YLi2Ga2 (I4/mmm)

YLi2Ga2 was modelled from YZn2Ga2 (I4/mmm) by replacing Zn by Li.

We optimised the atoms and lattice with plane-wave r2SCAN in VASP, keeping the symmetry. For comparison we relaxed it with PBEsol (GPAW) and the machine-learned potential PET-OMat-S.

Computing times, on virtual CPUs of a shared AMD EPYC server
Method | k-points | One run
r2SCAN (VASP) | 9×9×9 | not given
r2SCAN (GPAW) | 9×9×9 | 3.1 min on 2 CPUs
PBEsol (GPAW) | 9×9×9 | 60 s on 2 CPUs
MS-PBEl (VASP) | 9×9×9 | not given
PET-OMat-S | n/a | under 1 s on 1 CPU
One run is the wall time to compute the 5-atom cell from scratch, at fixed geometry with those k-points, plus any analysis of its bands, orbitals and charges, which differs between methods.

The cell's proportions changed by 25% as it relaxed. The density of states is a broadened average over interpolated bands, and can be 20% or more from the value at the Fermi level itself.

The crystal is tetragonal (I4/mmm). Its primitive cell in extended XYZ format, in Å:
5
Lattice="-4.4178 0 0 0 4.4178 0 2.2089 -2.2089 -4.7051" pbc="T T T"
Li -2.209 2.209 -1.202
Li 0 0 -3.503
Ga -2.209 0 -2.353
Ga 0 2.209 -2.353
Y 0 0 0

Method | Formation energy (eV/atom) | Volume per atom (Å³) | Density of states at E_F (states/eV per atom)
r2SCAN | −0.348 | 18.37 | 0.40
PBEsol | −0.298 | 18.05 | 0.48
PET-OMat-S | −0.320 | 18.70 | n/a

It has no band gap in r2SCAN, and the states at the Fermi level are mainly Y d and Ga p.

At 0 K, PET-OMat-S finds it unstable against strain.